Relaxed structures: CoNiCu

One point defect at a time was put into CoNiCu: Co vacancy; Ni-on-Co antisite; Ni vacancy. The perfect cell has 27 atoms. Its lattice was held, and the atoms relaxed.

CoNiCu (P3m1), spin-polarized, relaxed in PBE (Quantum ESPRESSO):
{"group": "P3m1", "cell": {"a": 2.501, "c": 6.204}, "sites": [["Co", "1a", 0, 0, 0.6734], ["Cu", "1c", "2/3", "1/3", 0.3328], ["Ni", "1b", "1/3", "2/3", 0.9939]]}

A neutral Co vacancy in CoNiCu (P3m1), 27-atom cell, spin-polarized, relaxed in PBE (Quantum ESPRESSO):
{"group": "R3m", "cell": {"a": 7.504, "c": 18.611}, "sites": [["Co", "3a", 0, 0, 0.2199], ["Co", "3a", 0, 0, 0.8865], ["Co", "18c", 0.0004, 0.3334, 0.8864], ["Cu", "9b", 0.1099, 0.2199, 0.6648], ["Cu", "9b", 0.1104, 0.5552, 0.6675], ["Cu", "9b", 0.1107, 0.5553, 0.0004], ["Ni", "9b", 0.2181, 0.1091, 0.449], ["Ni", "9b", 0.2218, 0.4436, 0.4459], ["Ni", "9b", 0.2221, 0.4442, 0.7798]]}

A neutral Ni-on-Co antisite in CoNiCu (P3m1), 27-atom cell, spin-polarized, relaxed in PBE (Quantum ESPRESSO):
{"group": "R3m", "cell": {"a": 7.504, "c": 18.611}, "sites": [["Co", "3a", 0, 0, 0.2196], ["Co", "3a", 0, 0, 0.8866], ["Co", "18c", 0.0015, 0.3337, 0.8865], ["Cu", "9b", 0.1109, 0.5555, 0.6671], ["Cu", "9b", 0.1111, 0.2222, 0.3336], ["Cu", "9b", 0.1111, 0.5555, 0.3333], ["Ni", "3a", 0, 0, 0.5551], ["Ni", "9b", 0.2221, 0.4442, 0.7797], ["Ni", "9b", 0.2222, 0.1111, 0.4467], ["Ni", "9b", 0.2222, 0.4444, 0.4463]]}

A neutral Ni vacancy in CoNiCu (P3m1), 27-atom cell, spin-polarized, relaxed in PBE (Quantum ESPRESSO):
{"group": "R3m", "cell": {"a": 7.504, "c": 18.611}, "sites": [["Co", "9b", 0.1088, 0.2176, 0.1072], ["Co", "9b", 0.1109, 0.5554, 0.1085], ["Co", "9b", 0.1109, 0.5554, 0.4422], ["Cu", "9b", 0.2205, 0.1103, 0.8906], ["Cu", "9b", 0.2218, 0.4435, 0.8893], ["Cu", "9b", 0.2218, 0.4437, 0.2221], ["Ni", "3a", 0, 0, 0.3353], ["Ni", "3a", 0, 0, 0.6686], ["Ni", "18c", 0.0023, 0.3354, 0.669]]}
